Relaxed structures: TiGaSb

Shear strain was applied to TiGaSb between [001] and [010]. The strain is the decrease of the right angle between them, in hundredths of a radian. Indices refer to the conventional cell of the ordered crystal (Fdd2). Only the atoms relaxed in the strained cells.

TiGaSb (Fdd2), +0.75% shear strain between [001] and [010], relaxed in PBEsol (VASP):
{"group": "Cc", "cell": {"a": 8.909, "b": 5.26, "c": 6.38, "beta": 133.85}, "sites": [["Ga", "4a", 0.3006, 0.1245, 0.9997], ["Sb", "4a", 0.4544, 0.3751, 0.5001], ["Ti", "4a", 0.1199, 0.3759, 0.5002]]}

TiGaSb (Fdd2), +1.5% shear strain between [001] and [010], relaxed in PBEsol (VASP):
{"group": "Cc", "cell": {"a": 8.909, "b": 5.26, "c": 6.356, "beta": 133.63}, "sites": [["Ga", "4a", 0.3005, 0.124, 0.9994], ["Sb", "4a", 0.4545, 0.3753, 0.5002], ["Ti", "4a", 0.12, 0.3767, 0.5004]]}

TiGaSb (Fdd2), +2.25% shear strain between [001] and [010], relaxed in PBEsol (VASP):
{"group": "Cc", "cell": {"a": 8.91, "b": 5.26, "c": 6.332, "beta": 133.41}, "sites": [["Ga", "4a", 0.3003, 0.1235, 0.9991], ["Sb", "4a", 0.4545, 0.3754, 0.5002], ["Ti", "4a", 0.1201, 0.3776, 0.5006]]}
